Relaxed structures: CaO

Films of CaO with (110) faces were cut to different thicknesses. Each has the bulk's composition, and bare surfaces. The in-plane lattice was held at the bulk's, and all atoms relaxed.

The (110) surface of CaO (Fm-3m), 10.2 Å film, relaxed in PBE:
12
Lattice="3.4159 0 0 0 4.8308 0 0 0 21.5408" pbc="T T F"
O 1.708 0 6.649
Ca 1.708 2.415 6.614
Ca 0 0 8.129
O 0 2.415 8.103
O 1.708 0 9.981
Ca 1.708 2.415 9.953
Ca 0 0 11.588
O 0 2.415 11.56
O 1.708 0 13.438
Ca 1.708 2.415 13.412
Ca 0 0 14.927
O 0 2.415 14.892

The (110) surface of CaO (Fm-3m), 13.7 Å film, relaxed in PBE:
16
Lattice="3.4159 0 0 0 4.8308 0 0 0 24.9571" pbc="T T F"
O 1.708 0 6.646
Ca 1.708 2.415 6.614
Ca 0 0 8.133
O 0 2.415 8.112
Ca 1.708 2.415 9.944
O 1.708 0 9.965
Ca 0 0 11.608
O 0 2.415 11.59
Ca 1.708 2.415 13.349
O 1.708 0 13.367
Ca 0 0 15.013
O 0 2.415 14.992
O 1.708 0 16.845
Ca 1.708 2.415 16.824
Ca 0 0 18.343
O 0 2.415 18.311
